Relaxed structures from a DFT study of W on Zr's site in ZrO2 (P42/nmc)

They can include metastable forms and reference structures, such as a clean host or a free molecule. Learned potentials proposed many of the starting structures, and made any amorphous part.

A periodic cell (O40WZr19, charge -2), relaxed in r2SCAN:
60
Lattice="3.6008 7.2017 -5.2272 3.6008 7.2017 5.2272 7.2017 -3.6008 -5.2272" pbc="T T T"
O 10.049 2.638 -8.104
O 8.314 4.514 -7.64
Zr 6.471 4.485 -6.65
Zr 10.045 4.634 -6.381
O 6.574 2.675 -5.762
O 9.806 2.697 -5.562
O 6.245 6.204 -5.471
O 10.046 6.486 -5.455
O 13.606 9.934 -5.481
O 8.149 0.816 -4.962
O 4.487 4.314 -5.002
O 8.177 4.651 -5.011
O 8.056 8.097 -5.003
O 11.898 8.167 -4.963
O 4.833 8.046 -4.669
Zr 8.103 2.812 -4.101
Zr 4.519 6.126 -4.061
Zr 11.663 6.391 -3.953
Zr 8.222 9.933 -4.036
Zr 4.378 2.563 -3.896
Zr 11.881 9.948 -3.911
Zr 8.233 -0.932 -3.805
Zr 7.997 6.531 -3.609
O 6.312 2.331 -3.199
O 10.039 10.313 -3.19
O 9.818 2.714 -2.906
O 6.363 -0.893 -2.831
O 2.604 2.598 -2.837
O 6.491 9.895 -2.838
O 6.086 6.229 -2.742
O 9.933 6.217 -2.727
O 7.935 4.379 -2.459
O 8.494 8.423 -2.459
O 4.462 0.844 -2.396
O 4.527 4.261 -2.383
O 11.7 8.16 -2.406
O 8.201 0.739 -2.297
O 8.134 11.817 -2.325
O 4.704 8.27 -2.028
W 6.641 7.929 -1.562
Zr 6.329 0.959 -1.446
Zr 9.736 4.408 -1.437
Zr 2.732 4.518 -1.318
Zr 6.38 11.52 -1.285
Zr 2.697 0.855 -1.175
Zr 6.255 4.745 -1.196
Zr 10.03 7.882 -1.155
O 6.216 2.729 -0.492
O 2.774 2.732 -0.251
O 6.341 9.697 -0.248
O 10.079 6.081 -0.132
O 6.121 6.52 -0.148
O 8.251 7.998 0.136
O 8.05 4.536 0.153
O 4.501 4.601 0.232
O 4.115 8.131 0.598
Zr 8.206 6.268 1.346
Zr 4.532 6.328 1.446
O 6.412 6.224 2.365
O 4.495 7.861 3.136

A periodic cell (O40WZr19, charge -3, atomic moments summing to 0.9 μB), relaxed in r2SCAN:
60
Lattice="3.6008 7.2017 -5.2272 3.6008 7.2017 5.2272 7.2017 -3.6008 -5.2272" pbc="T T T"
O 9.939 2.723 -8.055
O 8.075 4.385 -7.509
Zr 10.041 4.523 -6.649
Zr 6.359 4.522 -6.43
O 9.5 6.301 -5.668
O 6.145 2.607 -5.592
O 9.78 2.788 -5.469
O 6.289 6.366 -5.497
O 13.506 9.738 -5.471
O 4.542 4.485 -5.035
O 8.052 8.207 -4.958
O 8.187 0.939 -4.877
O 11.481 8.035 -4.901
O 7.85 4.456 -4.807
Zr 8.146 -0.925 -3.994
Zr 4.549 2.674 -3.996
Zr 8.052 6.37 -3.956
Zr 8.096 10.02 -3.989
Zr 4.492 6.255 -3.94
Zr 11.69 9.837 -3.902
Zr 8.254 2.711 -3.81
Zr 11.784 6.324 -3.817
O 6.323 10.181 -3.05
O 6.249 5.937 -3.024
O 9.857 6.346 -2.974
O 9.845 9.632 -2.972
O 6.387 -0.95 -2.915
O 2.766 2.592 -2.923
O 6.286 2.712 -2.923
O 10.053 2.694 -2.857
O 4.35 4.401 -2.462
O 4.565 0.878 -2.375
O 4.673 8.173 -2.375
O 8.267 11.573 -2.402
O 8.115 1.007 -2.262
O 7.828 7.852 -2.269
O 11.72 8.058 -2.318
O 8.149 4.354 -2.199
Zr 6.153 4.491 -1.482
Zr 2.751 0.914 -1.393
Zr 9.655 8.034 -1.42
Zr 6.455 11.635 -1.445
Zr 6.333 0.929 -1.262
Zr 9.927 4.389 -1.241
Zr 2.628 4.6 -1.235
W 6.064 7.877 -0.77
O 2.623 2.7 -0.354
O 6.368 2.789 -0.271
O 9.999 6.32 -0.339
O 6.229 9.94 -0.318
O 6.696 5.976 -0.202
O 4.457 4.53 0.109
O 4.175 8.335 0.205
O 0.842 0.845 0.262
O 8.042 8.031 0.265
O 8.518 4.417 0.477
Zr 4.741 6.436 1.057
Zr 8.131 6.24 1.362
O 6.372 6.279 2.438
O 4.53 8.18 2.864

A periodic cell (O40WZr19, charge -4), relaxed in r2SCAN:
60
Lattice="3.6008 7.2017 -5.2272 3.6008 7.2017 5.2272 7.2017 -3.6008 -5.2272" pbc="T T T"
O 9.957 2.688 -8.142
O 8.072 4.451 -7.573
Zr 6.325 4.647 -6.511
Zr 9.905 4.621 -6.508
O 9.836 2.735 -5.557
O 10.036 6.416 -5.572
O 13.313 9.924 -5.61
O 6.36 2.845 -5.531
O 6.318 6.41 -5.502
O 4.356 4.586 -5.051
O 8.296 4.638 -5.033
O 8.04 0.995 -4.92
O 8.114 8.204 -4.93
O 11.677 8.167 -4.903
Zr 4.443 2.831 -4.014
Zr 8.032 2.896 -3.955
Zr 11.668 6.327 -3.995
Zr 11.793 10.025 -3.986
Zr 8.128 -0.825 -3.917
Zr 8.205 9.997 -3.933
Zr 7.94 6.397 -3.757
Zr 4.742 6.359 -3.749
O 6.353 5.018 -3.54
O 6.304 -1.108 -2.955
O 9.864 2.438 -3.01
O 2.684 2.457 -2.96
O 6.365 9.993 -2.99
O 6.268 2.467 -2.929
O 9.876 6.275 -2.861
O 9.979 9.787 -2.921
O 8.184 11.646 -2.354
O 8.055 0.69 -2.267
O 4.395 4.285 -2.349
O 8.227 4.258 -2.3
O 11.754 7.987 -2.318
O 4.58 8.146 -2.337
O 8.124 8.186 -2.313
O 4.502 0.692 -2.231
W 6.344 7.64 -1.713
Zr 6.321 4.73 -1.482
Zr 2.677 0.986 -1.311
Zr 6.307 1.06 -1.257
Zr 2.692 4.597 -1.299
Zr 9.96 8.177 -1.275
Zr 6.304 11.625 -1.323
Zr 9.93 4.561 -1.228
O 2.62 2.767 -0.325
O 6.331 2.838 -0.267
O 10.004 6.359 -0.282
O 6.27 9.887 -0.256
O 6.319 6.453 -0.194
O 4.482 4.584 0.228
O 0.897 0.916 0.289
O 8.142 4.643 0.27
O 4.247 8.092 0.354
O 8.364 8.165 0.356
Zr 4.435 6.337 1.324
Zr 8.113 6.422 1.346
O 6.28 6.258 2.328
O 4.458 7.958 2.925

A periodic cell (O40WZr19, charge -2), relaxed in r2SCAN:
60
Lattice="3.6008 7.2017 -5.2272 3.6008 7.2017 5.2272 7.2017 -3.6008 -5.2272" pbc="T T T"
O 9.938 2.737 -8.054
O 8.061 4.491 -7.528
Zr 9.82 4.447 -6.488
Zr 6.27 4.574 -6.496
O 9.869 6.339 -5.564
O 9.832 2.621 -5.475
O 6.371 2.791 -5.539
O 13.353 9.872 -5.511
O 6.375 6.359 -5.442
O 7.98 0.904 -4.988
O 4.467 4.552 -4.967
O 11.77 8.023 -4.966
O 8.139 8.194 -5.033
O 8.196 4.523 -4.885
Zr 8.05 -0.886 -3.979
Zr 4.491 2.753 -3.997
Zr 11.709 6.222 -4.014
Zr 8.184 6.428 -4.015
Zr 11.743 9.858 -3.953
Zr 8.117 2.694 -3.882
Zr 8.12 9.94 -3.905
Zr 4.715 6.52 -3.621
O 6.236 -0.766 -2.964
O 2.682 2.704 -2.957
O 6.299 9.913 -2.961
O 6.264 2.62 -2.931
O 9.988 2.602 -2.899
O 9.918 6.295 -2.934
O 9.902 9.79 -2.921
O 6.585 5.961 -2.803
O 4.425 0.893 -2.359
O 8.122 0.908 -2.364
O 8.049 8.06 -2.395
O 11.725 8.125 -2.373
O 4.336 8.41 -2.401
O 4.525 4.443 -2.328
O 8.132 11.609 -2.338
O 8.167 4.179 -2.238
W 6.162 7.849 -1.743
Zr 6.278 0.925 -1.412
Zr 2.701 4.517 -1.396
Zr 2.666 0.945 -1.313
Zr 9.931 4.41 -1.299
Zr 9.895 8.126 -1.294
Zr 6.303 11.593 -1.27
Zr 6.361 4.514 -1.247
O 6.277 9.711 -0.399
O 6.413 2.661 -0.293
O 2.689 2.752 -0.319
O 9.899 6.239 -0.345
O 6.407 6.435 -0.302
O 0.905 0.899 0.191
O 4.342 8.033 0.203
O 4.637 4.522 0.264
O 8.032 4.533 0.34
O 8.39 8.153 0.301
Zr 4.505 6.316 1.287
Zr 8.074 6.393 1.263
O 6.269 6.285 2.355
O 4.509 8.095 2.815

A periodic cell (O96WZr47, charge +2), relaxed in r2SCAN:
144
Lattice="0 -7.2017 10.4544 7.2017 -10.8025 0 7.2017 10.8025 0" pbc="T T T"
O 8.11 -6.27 0.239
O 4.493 -2.737 0.242
O 4.495 4.534 0.24
O 8.109 8.067 0.243
O 4.515 -6.327 0.282
O 8.08 -2.685 0.29
O 11.726 -2.681 0.293
O 8.072 0.897 0.281
O 11.731 0.899 0.28
O 8.084 4.474 0.282
O 0.945 0.901 0.364
O 4.461 0.903 0.366
Zr 8.134 -8.035 1.272
Zr 4.517 -4.526 1.308
Zr 8.086 -4.484 1.304
Zr 11.719 -4.481 1.303
Zr 0.932 -0.965 1.274
Zr 4.47 -0.966 1.272
Zr 8.074 -0.894 1.325
Zr 11.734 -0.889 1.33
Zr 8.076 2.681 1.332
Zr 11.732 2.685 1.33
Zr 4.47 2.772 1.271
Zr 8.085 6.276 1.308
O 9.903 -7.891 2.28
O 2.701 -1.116 2.28
O 9.902 -0.884 2.343
O 9.905 2.684 2.346
O 6.373 -8.23 2.371
O 2.701 -4.518 2.36
O 6.303 -4.502 2.357
O 9.902 -4.489 2.356
O 6.233 -0.774 2.374
O 13.576 -0.774 2.376
O 6.229 2.57 2.373
O 6.299 6.299 2.361
O 4.533 -6.359 2.893
O 8.071 -6.264 2.875
O 0.867 -2.746 2.869
O 4.532 -2.743 2.868
O 8.07 -2.641 2.893
O 11.731 -2.644 2.894
O 8.104 0.901 2.9
O 11.706 0.9 2.902
O 8.072 4.441 2.894
O 4.532 4.539 2.877
O 8.388 -9.902 3.059
O 4.215 0.894 3.063
Zr 6.278 -9.901 3.947
Zr 2.702 -6.344 3.918
Zr 6.315 -6.298 3.949
Zr 9.903 -6.231 3.859
Zr 2.699 -2.776 3.854
Zr 6.287 -2.705 3.944
Zr 9.901 -2.662 3.915
Zr 13.514 -2.708 3.945
Zr 6.337 0.898 3.94
Zr 9.907 0.9 3.915
Zr 6.289 4.498 3.949
W 2.701 0.902 4.104
O 9.897 -8.19 4.845
O 2.682 -0.811 4.843
O 2.698 -4.557 4.939
O 9.896 -4.449 4.944
O 6.372 -11.698 4.987
O 6.371 -8.106 4.987
O 6.299 -4.5 4.976
O 13.499 -4.506 4.978
O 6.22 -0.893 4.987
O 9.899 -0.877 4.981
O 6.216 2.686 4.987
O 9.905 2.674 4.978
O 4.575 -9.903 5.467
O 4.52 -6.32 5.513
O 8.181 -6.307 5.494
O 11.614 -6.308 5.494
O 0.979 -2.7 5.481
O 4.412 -2.695 5.479
O 8.076 -2.681 5.501
O 11.719 -2.684 5.503
O 8.025 0.901 5.466
O 8.079 4.477 5.513
O 8.228 -9.899 5.569
O 4.339 0.899 5.576
Zr 0.906 -4.507 6.538
Zr 4.492 -4.504 6.539
Zr 8.106 -4.493 6.539
Zr 11.696 -4.495 6.538
Zr 8.107 -0.896 6.545
Zr 11.698 -0.898 6.546
Zr 8.062 -11.729 6.573
Zr 4.496 -8.108 6.552
Zr 8.061 -8.078 6.587
Zr 11.742 -8.079 6.587
Zr 4.539 -0.928 6.578
Zr 8.108 2.693 6.557
O 9.899 -11.719 7.532
O 9.901 -8.095 7.542
O 6.286 -11.71 7.6
O 2.701 -8.101 7.566
O 6.287 -8.098 7.605
O 2.699 -4.491 7.559
O 6.302 -4.5 7.575
O 9.902 -4.522 7.578
O 13.5 -4.503 7.577
O 6.315 -0.908 7.6
O 9.901 -0.894 7.576
O 6.316 2.702 7.604
O 8.089 -13.495 8.093
O 4.497 -9.907 8.09
O 8.086 -9.904 8.14
O 0.905 -6.298 8.147
O 4.495 -6.295 8.148
O 8.087 -6.315 8.122
O 11.714 -6.317 8.122
O 4.512 -2.688 8.093
O 8.114 -2.709 8.113
O 11.69 -2.708 8.113
O 4.518 0.894 8.141
O 8.105 0.895 8.091
Zr 6.29 -13.51 9.147
Zr 2.701 -9.94 9.138
Zr 9.902 -9.883 9.144
Zr 2.7 -2.667 9.121
Zr 6.313 -2.707 9.148
Zr 6.289 -9.906 9.164
Zr 2.701 -6.3 9.175
Zr 6.295 -6.3 9.18
Zr 9.899 -6.304 9.151
Zr 13.507 -6.3 9.179
Zr 9.9 -2.727 9.169
Zr 6.313 0.897 9.167
O 6.329 -15.297 10.201
O 6.295 -11.71 10.205
O 9.903 -11.676 10.172
O 2.702 -8.125 10.159
O 6.269 -8.11 10.209
O 9.902 -8.094 10.188
O 13.538 -8.109 10.209
O 2.703 -4.475 10.154
O 6.272 -4.494 10.201
O 9.899 -4.521 10.205
O 6.307 -0.907 10.207
O 9.901 -0.93 10.194

A periodic cell (O96WZr47, atomic moments summing to 1.9 μB), relaxed in r2SCAN:
144
Lattice="0 -7.2017 10.4544 7.2017 -10.8025 0 7.2017 10.8025 0" pbc="T T T"
O 4.502 -6.305 0.275
O 8.105 -6.301 0.274
O 4.497 -2.701 0.275
O 8.101 -2.697 0.265
O 11.702 -2.697 0.265
O 0.898 0.9 0.278
O 4.503 0.9 0.278
O 8.102 0.9 0.269
O 11.702 0.9 0.269
O 4.497 4.503 0.274
O 8.101 4.498 0.274
O 8.104 8.101 0.276
Zr 8.111 -8.104 1.313
Zr 4.501 -4.504 1.308
Zr 8.1 -4.498 1.303
Zr 11.703 -4.498 1.304
Zr 0.909 -0.898 1.315
Zr 4.491 -0.898 1.314
Zr 8.097 -0.896 1.306
Zr 11.706 -0.896 1.306
Zr 4.491 2.698 1.314
Zr 8.099 2.695 1.31
Zr 11.706 2.695 1.31
Zr 8.101 6.299 1.307
O 6.312 -8.123 2.344
O 2.701 -4.501 2.345
O 6.302 -4.501 2.341
O 9.902 -4.501 2.338
O 6.29 -0.879 2.342
O 9.902 -0.898 2.335
O 13.513 -0.88 2.342
O 6.291 2.68 2.344
O 9.903 2.699 2.341
O 6.301 6.302 2.341
O 9.902 -8.093 2.375
O 2.701 -0.91 2.376
O 8.152 -9.905 2.888
O 4.504 -6.309 2.886
O 8.099 -6.298 2.885
O 0.898 -2.703 2.887
O 4.503 -2.704 2.887
O 8.098 -2.694 2.881
O 11.706 -2.694 2.881
O 4.451 0.903 2.887
O 8.099 0.899 2.888
O 11.704 0.899 2.888
O 4.503 4.505 2.885
O 8.098 4.494 2.887
Zr 6.321 -9.902 3.918
Zr 2.701 -6.299 3.925
Zr 6.302 -6.302 3.921
Zr 9.902 -6.322 3.921
Zr 2.701 -2.681 3.924
Zr 6.301 -2.7 3.921
Zr 9.902 -2.703 3.919
Zr 13.504 -2.7 3.92
W 2.7 0.9 3.923
Zr 6.282 0.901 3.918
Zr 9.902 0.901 3.917
Zr 6.3 4.501 3.921
O 9.902 -4.503 4.949
O 6.299 -11.706 4.955
O 9.901 -8.15 4.954
O 6.3 -8.1 4.956
O 2.701 -4.499 4.956
O 6.301 -4.501 4.958
O 13.504 -4.501 4.957
O 2.702 -0.852 4.955
O 6.303 -0.903 4.955
O 9.902 -0.9 4.954
O 6.304 2.703 4.956
O 9.902 2.7 4.959
O 4.505 -9.902 5.501
O 8.096 -9.903 5.464
O 4.499 -6.3 5.503
O 8.121 -6.31 5.496
O 11.683 -6.311 5.496
O 0.919 -2.692 5.499
O 4.482 -2.693 5.498
O 8.103 -2.702 5.497
O 11.7 -2.703 5.497
O 4.507 0.9 5.465
O 8.097 0.9 5.501
O 8.104 4.503 5.503
Zr 8.103 -11.694 6.528
Zr 4.498 -8.103 6.536
Zr 8.103 -8.111 6.526
Zr 11.701 -8.111 6.526
Zr 0.904 -4.498 6.535
Zr 4.496 -4.499 6.535
Zr 8.104 -4.504 6.531
Zr 11.7 -4.505 6.531
Zr 4.499 -0.892 6.527
Zr 8.102 -0.901 6.533
Zr 11.701 -0.901 6.533
Zr 8.104 2.7 6.535
O 6.301 -11.7 7.565
O 9.902 -11.705 7.564
O 2.7 -8.102 7.578
O 6.301 -8.105 7.566
O 9.902 -8.099 7.561
O 2.701 -4.502 7.578
O 6.301 -4.502 7.565
O 9.902 -4.5 7.568
O 13.503 -4.501 7.565
O 6.301 -0.897 7.565
O 9.902 -0.901 7.57
O 6.302 2.698 7.566
O 8.101 -13.504 8.114
O 4.498 -9.903 8.116
O 8.101 -9.902 8.096
O 0.902 -6.3 8.119
O 4.499 -6.301 8.119
O 8.101 -6.299 8.111
O 11.703 -6.301 8.111
O 4.501 -2.703 8.115
O 8.102 -2.703 8.113
O 11.702 -2.703 8.113
O 4.5 0.901 8.096
O 8.104 0.899 8.116
Zr 6.302 -13.505 9.148
Zr 6.3 -9.901 9.146
Zr 9.902 -9.899 9.141
Zr 6.303 -6.301 9.148
Zr 9.902 -6.3 9.142
Zr 13.502 -6.301 9.148
Zr 2.701 -2.7 9.148
Zr 6.301 -2.702 9.148
Zr 9.902 -2.703 9.149
Zr 6.302 0.901 9.147
Zr 2.7 -9.905 9.152
Zr 2.701 -6.302 9.156
O 6.302 -15.303 10.183
O 6.301 -11.702 10.18
O 9.902 -11.699 10.176
O 2.7 -8.103 10.2
O 6.3 -8.103 10.181
O 9.902 -8.101 10.176
O 13.503 -8.103 10.18
O 2.701 -4.501 10.199
O 6.302 -4.501 10.182
O 9.903 -4.503 10.184
O 6.302 -0.9 10.18
O 9.902 -0.904 10.185

A periodic cell (O96WZr47, charge -2), relaxed in r2SCAN:
144
Lattice="0 -7.2017 10.4544 7.2017 -10.8025 0 7.2017 10.8025 0" pbc="T T T"
O 11.684 -2.666 0.249
O 4.508 -6.325 0.293
O 8.147 -6.34 0.312
O 4.53 -2.735 0.273
O 8.1 -2.71 0.283
O 0.939 0.882 0.312
O 4.542 0.89 0.296
O 8.065 0.903 0.283
O 11.677 0.888 0.287
O 4.501 4.509 0.252
O 8.064 4.519 0.281
O 8.129 8.107 0.27
Zr 4.548 -4.522 1.316
Zr 8.143 -4.527 1.316
Zr 11.759 -4.492 1.273
Zr 0.988 -0.916 1.319
Zr 4.506 -0.926 1.298
Zr 8.15 -0.89 1.318
Zr 11.766 -0.891 1.342
Zr 4.547 2.705 1.277
Zr 8.15 2.699 1.302
Zr 11.778 2.675 1.341
Zr 8.144 6.321 1.305
Zr 8.226 -8.157 1.374
O 6.394 -8.129 2.349
O 10.01 -7.9 2.336
O 2.737 -4.497 2.336
O 6.339 -4.499 2.336
O 9.963 -4.492 2.337
O 2.738 -1.156 2.277
O 9.955 -0.895 2.345
O 6.311 -0.841 2.297
O 13.598 -0.825 2.342
O 6.316 2.633 2.334
O 9.949 2.712 2.317
O 6.345 6.357 2.299
O 4.615 4.582 2.839
O 4.551 -6.31 2.899
O 8.131 -6.231 2.934
O 0.911 -2.736 2.922
O 4.571 -2.728 2.888
O 8.155 -2.705 2.867
O 11.758 -2.659 2.88
O 4.416 0.846 2.922
O 8.183 0.899 2.871
O 11.783 0.917 2.906
O 8.131 4.487 2.883
O 8.351 -9.818 2.979
Zr 10.013 -6.269 3.847
Zr 6.504 -9.893 3.891
Zr 2.744 -6.294 3.923
Zr 2.75 -2.661 3.898
Zr 6.36 -2.724 3.9
Zr 9.937 -2.719 3.937
Zr 13.532 -2.72 3.94
Zr 6.338 0.861 3.857
Zr 9.977 0.904 3.935
Zr 6.353 4.464 3.937
Zr 6.351 -6.304 3.974
W 2.991 1.019 4.332
O 6.676 -0.957 4.806
O 6.311 -11.704 4.949
O 2.731 -4.484 4.944
O 9.954 -4.533 4.95
O 13.529 -4.527 4.942
O 9.943 -0.923 4.944
O 6.385 2.677 4.927
O 9.998 2.725 4.912
O 6.273 -8.125 4.954
O 9.583 -7.972 4.969
O 6.268 -4.467 4.966
O 2.722 -0.853 4.991
O 11.703 -6.37 5.436
O 4.867 0.621 5.417
O 4.446 -9.925 5.546
O 8.052 -9.914 5.535
O 4.514 -6.28 5.524
O 8.213 -2.76 5.512
O 0.91 -2.696 5.523
O 4.528 -2.657 5.483
O 11.723 -2.734 5.513
O 8.204 0.93 5.52
O 8.128 4.494 5.513
O 7.923 -6.255 5.577
Zr 11.456 -8.329 6.257
Zr 8 -11.697 6.538
Zr 4.435 -8.113 6.526
Zr 11.641 -4.587 6.523
Zr 0.858 -4.502 6.538
Zr 4.454 -4.477 6.515
Zr 8.049 -0.906 6.487
Zr 11.641 -0.922 6.526
Zr 8.048 -8.078 6.571
Zr 8.032 -4.494 6.567
Zr 4.321 -0.94 6.635
Zr 7.959 2.687 6.561
O 13.464 -4.51 7.54
O 6.243 -0.931 7.493
O 6.16 2.656 7.549
O 9.748 -11.786 7.64
O 6.246 -11.714 7.582
O 2.634 -8.103 7.551
O 6.233 -8.088 7.581
O 9.845 -8.063 7.631
O 2.655 -4.52 7.568
O 6.234 -4.456 7.583
O 9.843 -4.48 7.557
O 9.865 -0.887 7.568
O 4.454 -9.896 8.132
O 8.041 -9.889 8.126
O 0.827 -6.331 8.13
O 4.451 -6.294 8.13
O 8.044 -6.28 8.144
O 11.637 -6.151 8.145
O 4.423 -2.684 8.114
O 8.056 -2.678 8.124
O 11.653 -2.712 8.13
O 4.375 0.814 8.06
O 8.025 0.898 8.115
O 8.029 -13.583 8.154
Zr 2.634 -9.918 9.122
Zr 2.643 -6.321 9.121
Zr 9.853 -6.306 9.144
Zr 13.405 -6.317 9.12
Zr 6.247 -2.685 9.131
Zr 9.848 -2.709 9.141
Zr 6.189 0.943 9.076
Zr 6.231 -13.549 9.161
Zr 6.236 -9.921 9.162
Zr 9.811 -9.873 9.173
Zr 6.242 -6.321 9.166
Zr 2.618 -2.709 9.181
O 6.254 -0.866 10.129
O 6.277 -15.338 10.184
O 6.322 -11.741 10.185
O 9.89 -11.698 10.195
O 2.732 -8.107 10.156
O 6.297 -8.124 10.169
O 9.849 -8.091 10.21
O 13.48 -8.104 10.17
O 2.718 -4.539 10.19
O 6.281 -4.488 10.168
O 9.846 -4.494 10.177
O 9.896 -0.91 10.175

A periodic cell (O96WZr47, charge -4), relaxed in r2SCAN:
144
Lattice="0 -7.2017 10.4544 7.2017 -10.8025 0 7.2017 10.8025 0" pbc="T T T"
O 4.722 -2.655 0.194
O 0.791 0.826 0.245
O 4.591 0.832 0.243
O 7.867 8.142 0.201
O 8.117 -6.388 0.268
O 4.498 -6.242 0.28
O 8.18 -2.751 0.312
O 11.602 -2.755 0.312
O 8.181 0.933 0.31
O 11.6 0.931 0.314
O 4.461 4.416 0.27
O 8.09 4.563 0.278
Zr 8.102 -8.197 1.292
Zr 8.106 -4.565 1.29
Zr 11.686 -4.566 1.293
Zr 4.461 -4.376 1.286
Zr 8.076 -0.899 1.306
Zr 11.717 -0.9 1.304
Zr 4.489 2.61 1.293
Zr 8.107 2.757 1.301
Zr 11.687 2.753 1.302
Zr 8.136 6.422 1.292
Zr 1.1 -0.92 1.488
Zr 4.298 -0.914 1.484
O 2.703 -2.288 1.682
O 6.302 -8.224 2.301
O 9.897 -8.209 2.332
O 2.699 -4.828 2.29
O 6.3 -4.713 2.263
O 9.896 -4.548 2.314
O 6.26 -1.006 2.34
O 9.894 -1.015 2.334
O 13.533 -1.003 2.333
O 6.291 2.598 2.301
O 9.893 2.556 2.298
O 6.291 6.108 2.271
O 8.095 -9.927 2.881
O 4.501 -6.507 2.937
O 8.126 -6.424 2.897
O 0.802 -2.97 2.942
O 4.597 -2.986 2.946
O 8.087 -2.826 2.895
O 11.703 -2.818 2.894
O 8.098 0.78 2.899
O 11.692 0.777 2.9
O 4.509 0.888 2.879
O 8.091 4.314 2.933
O 4.466 4.384 2.898
W 2.702 0.393 3.475
Zr 2.702 -2.514 3.776
Zr 6.266 -9.919 3.933
Zr 6.303 -6.312 3.877
Zr 2.696 -6.239 3.947
Zr 9.895 -2.807 3.914
Zr 6.341 -2.704 3.934
Zr 13.456 -2.715 3.928
Zr 6.33 0.885 3.94
Zr 9.896 0.872 3.911
Zr 6.287 4.482 3.876
Zr 9.894 -6.529 3.968
O 6.134 -11.753 4.934
O 6.165 -8.106 4.906
O 9.894 -4.644 4.928
O 6.323 -4.534 4.929
O 13.482 -4.537 4.934
O 2.699 -4.425 4.944
O 9.896 -0.958 4.934
O 6.454 -0.942 4.944
O 6.443 2.698 4.903
O 9.897 2.685 4.927
O 2.7 -0.774 5.027
O 9.897 -8.227 5.077
O 4.449 -9.926 5.502
O 8.053 -6.392 5.505
O 11.745 -6.393 5.506
O 4.445 -6.263 5.51
O 8.168 -2.773 5.518
O 11.624 -2.779 5.519
O 0.84 -2.637 5.496
O 4.557 -2.637 5.498
O 8.147 0.877 5.507
O 8.157 4.54 5.511
O 7.806 -9.945 5.559
O 4.785 0.864 5.561
Zr 8.148 -8.187 6.533
Zr 11.643 -8.185 6.543
Zr 4.508 -8.094 6.483
Zr 8.104 -4.584 6.527
Zr 11.691 -4.589 6.532
Zr 0.91 -4.448 6.486
Zr 4.482 -4.448 6.488
Zr 8.12 -0.937 6.505
Zr 11.684 -0.94 6.498
Zr 8.096 2.712 6.486
Zr 8.091 -11.688 6.574
Zr 4.507 -0.883 6.573
O 2.7 -8.11 7.548
O 6.296 -8.14 7.528
O 6.291 -4.519 7.526
O 13.507 -4.526 7.528
O 6.302 2.668 7.524
O 9.9 -11.809 7.566
O 6.273 -11.735 7.553
O 9.894 -8.118 7.643
O 2.698 -4.509 7.555
O 9.897 -4.521 7.551
O 6.322 -0.925 7.558
O 9.902 -0.945 7.563
O 8.088 -13.548 8.115
O 8.143 -9.958 8.116
O 4.48 -9.916 8.09
O 0.893 -6.336 8.097
O 4.503 -6.331 8.095
O 8.109 -6.287 8.119
O 11.683 -6.293 8.121
O 4.506 -2.743 8.117
O 8.101 -2.724 8.123
O 11.695 -2.732 8.124
O 4.451 0.852 8.118
O 8.118 0.885 8.095
Zr 6.286 -13.513 9.149
Zr 6.288 -9.891 9.138
Zr 2.701 -9.837 9.124
Zr 2.701 -6.329 9.097
Zr 6.299 -6.317 9.141
Zr 13.501 -6.326 9.142
Zr 2.696 -2.752 9.146
Zr 6.31 -2.708 9.146
Zr 9.899 -2.648 9.144
Zr 6.307 0.905 9.14
Zr 9.896 -9.904 9.233
Zr 9.898 -6.283 9.197
O 6.399 -11.723 10.132
O 6.589 -8.097 10.081
O 13.193 -8.103 10.074
O 6.183 -0.923 10.133
O 6.238 -15.314 10.154
O 9.889 -11.776 10.159
O 2.693 -8.07 10.162
O 9.891 -8.099 10.198
O 2.691 -4.587 10.173
O 6.348 -4.508 10.154
O 9.894 -4.431 10.158
O 9.898 -0.811 10.173
